Relaxed structures: Li2S

Biaxial strain was applied to Li2S in the (110) plane. Positive strain is tensile. The atoms and the rest of the lattice relaxed, so that the only stress is the imposed one.

Li2S (Fm-3m), +1.2% biaxial strain in the (110) plane, relaxed in PBE (VASP):
{"group": "Immm", "cell": {"a": 4.011, "b": 4.08, "c": 5.77}, "sites": [["Li", "4j", 0, 0.5, 0.2492], ["S", "2a", 0, 0, 0]]}

Li2S (Fm-3m), +2.4% biaxial strain in the (110) plane, relaxed in PBE (VASP):
{"group": "Immm", "cell": {"a": 3.991, "b": 4.128, "c": 5.838}, "sites": [["Li", "4j", 0, 0.5, 0.2486], ["S", "2a", 0, 0, 0]]}

Li2S (Fm-3m), +3.6% biaxial strain in the (110) plane, relaxed in PBE (VASP):
{"group": "Immm", "cell": {"a": 3.972, "b": 4.177, "c": 5.907}, "sites": [["Li", "4j", 0, 0.5, 0.2483], ["S", "2a", 0, 0, 0]]}

Li2S (Fm-3m), +3.6% biaxial strain in the (110) plane, other dimensions held, relaxed in PBE (VASP):
{"group": "Immm", "cell": {"a": 4.032, "b": 4.177, "c": 5.907}, "sites": [["Li", "4j", 0, 0.5, 0.2491], ["S", "2a", 0, 0, 0]]}
